Relaxed structures: ZnTe

In ZnTe, one Te atom in 16 was replaced by S, Ge or Sn. All runs used one cell of 32 atoms, in which the atoms and the lattice relaxed.

S substituting for Te in ZnTe (F-43m), 1 in 16, relaxed in r2SCAN:
{"group": "I-43m", "cell": {"a": 12.135}, "sites": [["S", "2a", 0, 0, 0], ["Te", "6b", 0, 0, 0.5], ["Te", "24g", 0.0004, 0.2468, 0.7532], ["Zn", "8c", 0.1141, 0.1141, 0.8859], ["Zn", "24g", 0.1251, 0.3734, 0.6266]]}

S substituting for Te in ZnTe (F-43m), 1 in 16, relaxed in PBEsol:
{"group": "I-43m", "cell": {"a": 12.04}, "sites": [["S", "2a", 0, 0, 0], ["Te", "6b", 0, 0, 0.5], ["Te", "24g", 0.0005, 0.2467, 0.7533], ["Zn", "8c", 0.1139, 0.1139, 0.8861], ["Zn", "24g", 0.1251, 0.3734, 0.6266]]}

Sn substituting for Te in ZnTe (F-43m), 1 in 16, spin-polarized, relaxed in r2SCAN:
{"group": "I-43m", "cell": {"a": 12.221}, "sites": [["Sn", "2a", 0, 0, 0], ["Te", "6b", 0, 0, 0.5], ["Te", "24g", 0.0002, 0.25, 0.25], ["Zn", "8c", 0.1226, 0.1226, 0.1226], ["Zn", "24g", 0.1248, 0.1248, 0.6256]]}

Sn substituting for Te in ZnTe (F-43m), 1 in 16, spin-polarized, relaxed in PBEsol:
{"group": "I-43m", "cell": {"a": 12.122}, "sites": [["Sn", "2a", 0, 0, 0], ["Te", "6b", 0, 0, 0.5], ["Te", "24g", 0.0003, 0.2499, 0.7501], ["Zn", "8c", 0.1228, 0.1228, 0.8772], ["Zn", "24g", 0.1248, 0.1248, 0.3744]]}
